Relaxed structures: Cd5S3SeTe

Films of Cd5S3SeTe with (11-20) faces were cut to different thicknesses. Each has the bulk's composition, and bare surfaces. Indices refer to the conventional cell of the ordered crystal (R3m). The in-plane lattice was held at the bulk's, and all atoms relaxed.

The (11-20) surface of Cd5S3SeTe (R3m), 4.2 Å film, relaxed in PBEsol:
20
Lattice="17.5657 0.0003 0 -1.0243 7.2748 0 0 0 15.121" pbc="T T F"
Te 0.138 5.947 5.956
Se 4.309 1.811 6.236
S 14.601 2.948 6.433
S 11.534 0.172 6.458
S 7.422 4.675 6.455
Cd 2.483 6.795 7.146
Cd 6.599 2.478 7.214
Cd 16.828 3.666 7.24
Cd 13.774 0.786 7.277
Cd 9.667 5.279 7.262
Cd 13.262 4.423 7.844
Cd 17.34 0.029 7.881
Cd 10.179 1.641 7.859
Cd 6.087 6.116 7.907
Cd 2.995 3.157 7.975
S 7.934 1.038 8.666
S 11.022 3.81 8.663
S 14.089 6.585 8.688
Se 3.797 5.448 8.885
Te 0.651 2.31 9.165

The (11-20) surface of Cd5S3SeTe (R3m), 6.4 Å film, relaxed in PBEsol:
30
Lattice="17.5657 0.0003 0 -1.0243 7.2748 0 0 0 17.242" pbc="T T F"
Te -0.093 6.262 6.051
Se 4.304 1.869 6.289
S 14.317 3.165 6.449
S 11.401 0.292 6.477
S 7.368 4.713 6.475
Cd 16.667 3.765 6.792
Cd 2.484 6.758 6.862
Cd 13.735 0.845 6.991
Cd 6.721 2.394 6.966
Cd 9.7 5.269 6.984
S 7.965 0.986 8.621
Cd 10.497 1.314 8.621
Te 0.647 2.416 8.621
Cd 3.455 2.758 8.621
S 10.951 3.839 8.621
Cd 13.48 4.174 8.621
Se 3.835 5.394 8.621
Cd 6.478 5.736 8.621
S 13.984 6.695 8.621
Cd 16.541 6.966 8.621
Cd 13.735 0.845 10.251
Cd 6.721 2.394 10.276
Cd 9.7 5.269 10.258
Cd 16.667 3.765 10.45
Cd 2.484 6.758 10.38
S 11.401 0.292 10.765
S 14.317 3.165 10.793
S 7.368 4.713 10.767
Se 4.304 1.869 10.953
Te -0.093 6.262 11.191

The (11-20) surface of Cd5S3SeTe (R3m), 8.5 Å film, relaxed in PBEsol:
40
Lattice="17.5657 0.0003 0 -1.0243 7.2748 0 0 0 19.3629" pbc="T T F"
Te -0.036 6.208 5.855
Se 4.326 1.866 6.236
S 11.384 0.279 6.489
S 14.31 3.158 6.453
S 7.411 4.698 6.493
Cd 16.64 3.826 6.866
Cd 2.432 6.808 6.939
Cd 6.666 2.44 7.135
Cd 13.67 0.887 7.15
Cd 9.691 5.296 7.186
Cd 16.431 7.059 8.263
Cd 3.321 2.871 8.411
Cd 10.412 1.389 8.5
Cd 13.454 4.232 8.534
Cd 6.412 5.825 8.476
Te 0.561 2.448 8.703
Se 3.798 5.46 8.682
S 13.945 6.731 8.704
S 7.911 1.04 8.757
S 10.946 3.868 8.774
S 11.458 0.231 10.589
S 7.399 4.677 10.606
Se 4.31 1.823 10.681
S 14.457 3.093 10.659
Te 0.049 6.086 10.659
Cd 13.966 0.594 10.829
Cd 6.924 2.188 10.887
Cd 9.9 5.027 10.863
Cd 2.808 6.509 10.952
Cd 16.943 3.421 11.1
Cd 10.203 1.658 12.177
Cd 13.157 4.524 12.212
Cd 6.154 6.078 12.228
Cd 2.944 3.171 12.424
Cd 17.153 0.188 12.497
S 7.923 1.061 12.87
S 10.872 3.916 12.874
S 13.798 6.795 12.91
Se 3.814 5.504 13.127
Te 0.476 2.57 13.508
